Computed properties of Ta3MoRu10Co2 (I4/mmm)

This crystal was derived from Ta2Ru5Co (P4/mmm; itself made from TaRu3 by substitution) by replacing 25% of the Ta by Mo in an ordered pattern.

Method
r2SCAN: meta-GGA DFT (VASP), gave the structure
SevenNet-0: machine-learned potential, relaxed for itself

Computing times, on virtual CPUs of a shared Intel Xeon server
Method | k-points | One run
r2SCAN (VASP) | 6×6×6 | 3.4 min on 16 CPUs
SevenNet-0 | n/a | under 1 s on 1 CPU
One run is the wall time to compute the 16-atom cell from scratch, at fixed geometry with those k-points, plus any analysis of its bands, orbitals and charges, which differs between methods.

The properties listed below are for a state with no moment on Co. The density of states is a broadened average over interpolated bands, and can be 20% or more from the value at the Fermi level itself.

Properties
Property | r2SCAN | SevenNet-0
Formation energy (eV/atom) | −0.120 | −0.127
Volume per atom (Å³) | 14.01 | 14.47
Bulk modulus (GPa) | n/a | 261
Density of states within 0.4 eV of E_F (states/eV per atom) | 1.01 | n/a

It has no band gap in r2SCAN, and the states at the Fermi level are mainly Ru d.

Stability
At 0 K, SevenNet-0 finds no imaginary vibration in a supercell of 64 atoms.

Structure
data_Ta3MoRu10Co2
_symmetry_space_group_name_H-M 'I4/mmm'
_symmetry_Int_Tables_number 139
_cell_length_a 5.425
_cell_length_b 5.425
_cell_length_c 15.231
_cell_angle_alpha 90
_cell_angle_beta 90
_cell_angle_gamma 90
loop_
_atom_site_label
_atom_site_fract_x
_atom_site_fract_y
_atom_site_fract_z
Co1 0 0.5 0.25
Ru1 0.2534 0.2534 0.1268
Ru2 0 0.5 0
Mo1 0 0 0.5
Ta1 0 0 0
Ta2 0 0 0.249